Crystal record: Rb3AuI2 (Immm)

The starting structure is a calculated one, made by putting other elements into a structure from the Materials Project or the Crystallography Open Database and relaxing it with the learned potential PET-OMat.

We optimised the atoms and lattice with plane-wave HSE06 in VASP, keeping the symmetry. We then ran the hybrid DD-r2SCANH (VASP) on the result. For comparison we relaxed it with r2SCAN (VASP) and the machine-learned potential PET-OMAD-S.

Computing times, on virtual CPUs of a shared Intel Xeon server
Method | k-points | One run
HSE06 (VASP) | 3×3×3 | 7.8 min on 2 CPUs
r2SCAN (VASP) | 5×5×5 | 4.7 min on 1 CPU
TPSS (VASP) | 5×5×5 | 5.5 min on 1 CPU
DD-r2SCANH (VASP) | 3×3×3 | 5.1 min on 2 CPUs
PET-OMAD-S | n/a | under 1 s on 1 CPU
One run is the wall time to compute the 6-atom cell from scratch, at fixed geometry with those k-points, plus any analysis of its bands, orbitals and charges, which differs between methods. One run of DD-r2SCANH (VASP) leaves out the run for its permittivity. Semilocal runs correct the energies, forces and stresses of HSE06 (VASP) for a coarse k-mesh, and a single run's time leaves them out.

The DD-r2SCANH k-mesh misses a band edge, which was reached by a step of 0.20 eV along the r2SCAN bands. Spin-orbit coupling is left out of the properties listed below, though the crystal holds I. The formation energy's elemental references include the I2 molecule. DD-r2SCANH is a dielectric-dependent global hybrid on r2SCAN, whose share of exact exchange is 1/ε∞. By the cell's electronic permittivity in PBEsol, 1/ε∞ is 33.6%. The HSE06 k-mesh is coarse, which can put its gap about 0.05 eV off.

The crystal is orthorhombic, Immm (No. 71), with a = 5.198 Å, b = 7.375 Å, c = 15.614 Å. Its sites are Rb 2a (0, 0, 0), 4i (0, 0, 0.3389); I 4j (1/2, 0, 0.1678); Au 2d (0, 1/2, 0).

Property | Method and value
Band gap (eV) | HSE06 gives 3.88, r2SCAN gives 3.78, DD-r2SCANH gives 5.19
Formation energy (eV/atom) | HSE06 gives −1.199, r2SCAN gives −1.312, PET-OMAD-S gives −1.074
Volume per atom (Å³) | HSE06 gives 49.87, r2SCAN gives 48.08, PET-OMAD-S gives 45.98
Bulk modulus (GPa) | PET-OMAD-S gives 11
Harmonic-mean hole mass (m_e) | r2SCAN gives 3.59
Shear modulus (GPa) | PET-OMAD-S gives 5
Debye temperature from elasticity (K) | PET-OMAD-S gives 100
Highest TO phonon at Γ (cm⁻¹) | r2SCAN gives 87, PET-OMAD-S gives 82

In HSE06 the gap is indirect.

At 0 K, PBEsol in the program VASP finds no imaginary vibration at the zone centre.